Relaxed structures: YPdGe2

In YPdGe2, one Pd atom in 8 was replaced by Ni, Pt or Au. All runs used one cell of 32 atoms, in which the atoms and the lattice relaxed.

YPdGe2 (C2/m), relaxed in r2SCAN:
{"group": "C2/m", "cell": {"a": 17.025, "b": 8.72, "c": 4.3, "beta": 104.53}, "sites": [["Ge", "4i", 0.0732, 0.5, 0.5762], ["Ge", "4i", 0.0736, 0, 0.575], ["Ge", "8j", 0.1994, 0.3499, 0.1992], ["Pd", "8j", 0.1476, 0.2515, 0.6477], ["Y", "4g", 0, 0.2414, 0], ["Y", "4i", 0.2006, 0, 0.201]]}

YPdGe2 (C2/m), relaxed in PBEsol:
{"group": "C2/m", "cell": {"a": 16.784, "b": 8.69, "c": 4.277, "beta": 104.72}, "sites": [["Ge", "4i", 0.0744, 0, 0.5748], ["Ge", "4i", 0.0753, 0.5, 0.5793], ["Ge", "8j", 0.198, 0.3502, 0.1979], ["Pd", "8j", 0.148, 0.2497, 0.6479], ["Y", "4g", 0, 0.2381, 0], ["Y", "4i", 0.2017, 0, 0.2018]]}

YPdGe2 (C2/m), relaxed in HSE06:
{"group": "C2/m", "cell": {"a": 16.89, "b": 8.728, "c": 4.308, "beta": 104.69}, "sites": [["Ge", "4i", 0.0743, 0, 0.5744], ["Ge", "4i", 0.0747, 0.5, 0.578], ["Ge", "8j", 0.198, 0.3505, 0.1979], ["Pd", "8j", 0.1484, 0.2509, 0.6484], ["Y", "4g", 0, 0.2382, 0], ["Y", "4i", 0.2012, 0, 0.2012]]}

Ni substituting for Pd in YPdGe2 (C2/m), 1 in 8, relaxed in r2SCAN (doubtful: the cells may differ in a second way, such as a distortion that only some of them made, so their differences needn't come from the stated change):
32
Lattice="-8.614 0.0032 0.0066 0.0032 -8.6973 0.0178 2.1457 4.3314 8.1303" pbc="T T T"
Y -8.606 -6.649 0.022
Y -4.295 -6.634 0.017
Ge -6.748 -4.356 1.214
Ge -1.886 -4.358 1.159
Ge -6.475 -0.003 1.223
Ge -2.143 -0.014 1.191
Pd -2.154 -6.509 2.399
Pd -6.47 -2.195 2.433
Pd -2.163 -2.201 2.403
Pd -6.476 -6.507 2.452
Ge -4.311 -5.639 3.21
Ge -4.313 -3.06 3.211
Ge -0.012 -3.075 3.229
Y -4.315 0.017 3.318
Y -0.01 -0.028 3.273
Ge -0.011 -5.73 3.36
Y -6.458 -4.351 4.876
Y -2.167 -4.354 4.872
Ge -2.154 -1.317 4.919
Ge -2.087 1.34 4.949
Ge -6.473 -1.291 4.951
Ge -6.554 1.319 4.988
Pd -4.32 -2.153 5.739
Pd -4.323 2.142 5.696
Ni -0.013 2.155 5.698
Pd -0.003 -2.176 5.773
Ge -0.02 -4.454 6.9
Ge -4.288 -4.357 6.947
Ge -0.186 0.093 6.856
Ge -3.991 0.003 6.959
Y -6.472 2.265 8.114
Y -2.156 2.277 8.13

Ni substituting for Pd in YPdGe2 (C2/m), 1 in 8, relaxed in PBEsol (doubtful: the cells may differ in a second way, such as a distortion that only some of them made, so their differences needn't come from the stated change):
32
Lattice="-8.5641 0.003 0.004 0.0031 -8.66 0.0196 2.1357 4.311 8.0239" pbc="T T T"
Y -4.273 -6.636 0.018
Ge -6.738 -4.34 1.221
Ge -1.856 -4.342 1.185
Ge -6.432 -0.005 1.214
Ge -2.124 -0.014 1.184
Pd -6.44 -6.493 2.42
Pd -2.141 -6.496 2.376
Pd -6.434 -2.175 2.4
Pd -2.15 -2.179 2.374
Ge -4.287 -5.617 3.147
Ge -4.29 -3.05 3.147
Ge -0.012 -3.05 3.192
Y -0.004 -0.024 3.245
Ge -0.012 -5.699 3.302
Y -4.29 0.013 3.282
Y -6.42 -4.335 4.796
Y -2.158 -4.336 4.794
Ge -6.432 -1.284 4.905
Ge -2.138 -1.312 4.859
Ge -6.509 1.312 4.94
Ge -2.076 1.338 4.884
Pd -4.295 2.143 5.618
Ni -0.013 2.156 5.623
Pd -4.29 -2.16 5.659
Pd -0.004 -2.178 5.701
Ge -0.024 -4.435 6.798
Ge -4.267 -4.342 6.843
Ge -3.953 0.001 6.844
Ge -0.174 0.088 6.751
Y -6.421 -2.334 8.041
Y -2.14 2.288 8.02
Y 2.129 2.274 8

Ni substituting for Pd in YPdGe2 (C2/m), 1 in 8, relaxed in HSE06 (doubtful: the cells may differ in a second way, such as a distortion that only some of them made, so their differences needn't come from the stated change):
32
Lattice="-8.6342 0.0039 0.0033 0.0039 -8.7055 0.0191 2.1535 4.334 8.057" pbc="T T T"
Y -8.626 -6.689 0.023
Y -4.307 -6.676 0.016
Ge -6.789 -4.361 1.231
Ge -1.837 -4.363 1.182
Ge -6.485 -0.004 1.221
Ge -2.144 -0.015 1.19
Pd -6.495 -6.518 2.443
Pd -2.16 -6.519 2.392
Pd -6.49 -2.194 2.424
Pd -2.169 -2.2 2.395
Ge -4.323 -5.643 3.156
Ge -4.326 -3.07 3.153
Ge -0.014 -3.078 3.186
Ge -0.012 -5.723 3.305
Y -4.326 0.014 3.293
Y -0.006 -0.024 3.252
Y -6.47 -4.355 4.819
Y -2.177 -4.358 4.818
Ge -6.483 -1.285 4.936
Ge -2.156 -1.313 4.889
Ge -2.097 1.34 4.909
Ge -6.562 1.313 4.965
Pd -4.33 2.145 5.633
Ni -0.015 2.156 5.622
Pd -4.324 -2.159 5.675
Pd -0.003 -2.181 5.708
Ge -0.021 -4.459 6.824
Ge -0.199 0.091 6.767
Ge -4.303 -4.363 6.872
Ge -3.969 0.002 6.88
Y -6.485 2.3 8.043
Y -2.161 2.311 8.053

Pt substituting for Pd in YPdGe2 (C2/m), 1 in 8, relaxed in r2SCAN (doubtful: the cells may differ in a second way, such as a distortion that only some of them made, so their differences needn't come from the stated change):
32
Lattice="-8.645 -0.0023 0.0093 -0.0024 -8.7286 0.0035 2.1538 4.3616 8.1734" pbc="T T T"
Y -0.001 -6.669 0.008
Y -0.011 -2.055 0.001
Ge -6.179 -4.365 1.198
Ge -2.472 -4.368 1.206
Ge -6.46 -0.001 1.22
Ge -2.182 -0.003 1.221
Pd -6.502 -6.526 2.421
Pd -2.163 -6.528 2.438
Pd -6.499 -2.206 2.417
Pd -2.163 -2.207 2.432
Ge -0.008 -3.07 3.233
Ge -4.329 -5.678 3.253
Ge -0.01 -5.667 3.254
Ge -4.329 -3.044 3.259
Y -4.321 -0.001 3.301
Y -0.005 -0.004 3.297
Y -6.494 -4.368 4.891
Y -2.164 -4.369 4.89
Ge -6.491 -1.324 4.929
Ge -6.482 1.318 4.91
Ge -2.161 1.293 4.939
Ge -2.162 -1.303 4.951
Pd -4.32 -2.163 5.768
Pd -0.008 -2.167 5.751
Pd -4.316 2.16 5.768
Pt -0.002 2.156 5.756
Ge -4.355 -4.367 6.968
Ge 0.014 -4.361 6.967
Ge -4.641 0 6.981
Ge 0.288 -0.009 6.997
Y -2.171 -2.31 8.178
Y -2.155 2.301 8.166

Pt substituting for Pd in YPdGe2 (C2/m), 1 in 8, relaxed in PBEsol (doubtful: the cells may differ in a second way, such as a distortion that only some of them made, so their differences needn't come from the stated change):
32
Lattice="-8.606 -0.002 0.0034 -0.002 -8.693 0.0028 2.1493 4.3443 8.0589" pbc="T T T"
Y -0.003 -6.671 0.009
Y -0.012 -2.018 0.002
Ge -6.116 -4.346 1.202
Ge -2.475 -4.349 1.212
Ge -6.421 -0.001 1.211
Ge -2.169 -0.002 1.216
Pd -6.466 -6.509 2.38
Pd -2.156 -6.513 2.404
Pd -6.464 -2.186 2.378
Pd -2.155 -2.184 2.402
Ge -4.308 -5.66 3.203
Ge -0.008 -5.642 3.172
Ge -0.006 -3.06 3.155
Ge -4.307 -3.027 3.207
Y -4.296 -0.001 3.267
Y -0.005 -0.003 3.266
Y -6.468 -4.35 4.8
Y -2.148 -4.35 4.803
Ge -6.446 1.315 4.841
Ge -6.459 -1.323 4.859
Ge -2.15 -1.295 4.91
Ge -2.153 1.286 4.894
Pd -4.302 -2.164 5.684
Pd -0.002 -2.17 5.661
Pd -4.297 2.163 5.685
Pt 0.003 2.16 5.668
Ge -4.34 -4.348 6.853
Ge 0.016 -4.339 6.857
Ge -4.644 0 6.857
Ge 0.316 -0.012 6.874
Y -2.139 2.322 8.049
Y -2.154 -2.328 8.059

Pt substituting for Pd in YPdGe2 (C2/m), 1 in 8, relaxed in HSE06 (doubtful: the cells may differ in a second way, such as a distortion that only some of them made, so their differences needn't come from the stated change):
32
Lattice="-8.6744 -0.0027 0.0034 -0.0027 -8.7374 0.0047 2.1667 4.365 8.0931" pbc="T T T"
Y -4.338 -6.712 0.007
Y -0.003 -6.709 0.007
Ge -6.153 -4.369 1.208
Ge -2.491 -4.373 1.221
Ge -6.479 -0.002 1.215
Ge -2.184 -0.003 1.22
Pd -6.519 -6.535 2.404
Pd -2.174 -6.539 2.428
Pd -6.517 -2.206 2.402
Pd -2.172 -2.204 2.423
Ge -4.343 -5.681 3.199
Ge -0.009 -5.673 3.192
Ge -4.342 -3.051 3.203
Ge -0.007 -3.081 3.163
Y -4.33 -0.002 3.277
Y -0.006 -0.005 3.277
Y -6.521 -4.373 4.826
Y -2.164 -4.373 4.828
Ge -6.513 -1.323 4.896
Ge -2.166 -1.299 4.942
Ge -6.501 1.316 4.873
Ge -2.165 1.289 4.924
Pd -4.337 -2.17 5.693
Pd -0.003 -2.174 5.681
Pd -4.331 2.165 5.691
Pt 0.005 2.161 5.685
Ge -4.367 -4.373 6.882
Ge 0.014 -4.367 6.887
Ge -4.688 0 6.877
Ge 0.313 -0.01 6.906
Y -2.155 2.334 8.088
Y 2.154 2.343 8.09

Au substituting for Pd in YPdGe2 (C2/m), 1 in 8, relaxed in PBEsol:
32
Lattice="-8.5497 0.0008 0.0063 0.0008 -8.677 0.0021 2.1311 4.3364 8.1891" pbc="T T T"
Y -4.288 -6.594 0.006
Y -8.529 -2.113 0.034
Y -4.296 -2.1 0.023
Ge -6.404 -4.339 1.225
Ge -6.43 -0.002 1.208
Ge -2.143 -0.009 1.225
Ge -2.12 -4.34 1.28
Pd -6.4 -6.513 2.421
Pd -2.156 -6.524 2.429
Pd -6.407 -2.165 2.428
Pd -2.15 -2.165 2.436
Ge -0.001 -5.581 3.095
Ge 0.001 -3.005 3.249
Ge -4.277 -5.641 3.269
Ge -4.28 -3.037 3.277
Y -4.285 -0.014 3.283
Y 0 0.022 3.302
Y -6.427 -4.348 4.888
Y -2.125 -4.349 4.888
Ge -6.411 -1.3 4.943
Ge -2.147 -1.3 4.936
Ge -6.383 1.305 4.897
Ge -2.175 1.299 4.896
Pd -0.006 -2.171 5.74
Pd -4.276 -2.176 5.771
Pd -4.276 2.17 5.782
Au -0.005 2.169 5.855
Ge -4.269 -4.34 6.978
Ge 0.006 -4.276 7.012
Ge 0 -0.081 7.05
Ge -4.304 -0.005 6.969
Y -6.403 -2.25 8.18

Au substituting for Pd in YPdGe2 (C2/m), 1 in 8, relaxed in HSE06 (doubtful: the cells may differ in a second way, such as a distortion that only some of them made, so their differences needn't come from the stated change):
32
Lattice="-8.5908 -0.0028 0.0114 -0.0029 -8.7178 0.0089 2.1382 4.3512 8.2591" pbc="T T T"
Y -4.328 -6.65 0.013
Y -8.561 -2.107 0.046
Y -4.321 -2.107 0.024
Ge -6.626 -4.363 1.223
Ge -6.471 -0.006 1.218
Ge -2.137 -0.013 1.231
Ge -1.966 -4.366 1.305
Pd -2.178 -6.552 2.459
Pd -6.419 -6.532 2.452
Pd -6.428 -2.196 2.461
Pd -2.164 -2.188 2.465
Ge -0.002 -5.582 3.055
Ge -4.297 -5.668 3.325
Ge -4.298 -3.061 3.329
Ge 0.004 -2.999 3.305
Y -4.302 -0.019 3.302
Y 0.008 0.036 3.321
Y -6.469 -4.383 4.942
Y -2.13 -4.384 4.942
Ge -6.412 1.304 4.934
Ge -2.165 1.31 4.923
Ge -6.437 -1.3 4.99
Ge -2.153 -1.308 4.969
Pd -4.292 -2.187 5.815
Pd 0.005 -2.174 5.801
Pd -4.289 2.156 5.825
Au 0.023 2.143 5.971
Ge -4.288 -4.372 7.045
Ge -4.221 -0.017 7.043
Ge -0.026 -4.306 7.078
Ge -0.231 -0.104 7.166
Y -6.445 -2.269 8.244
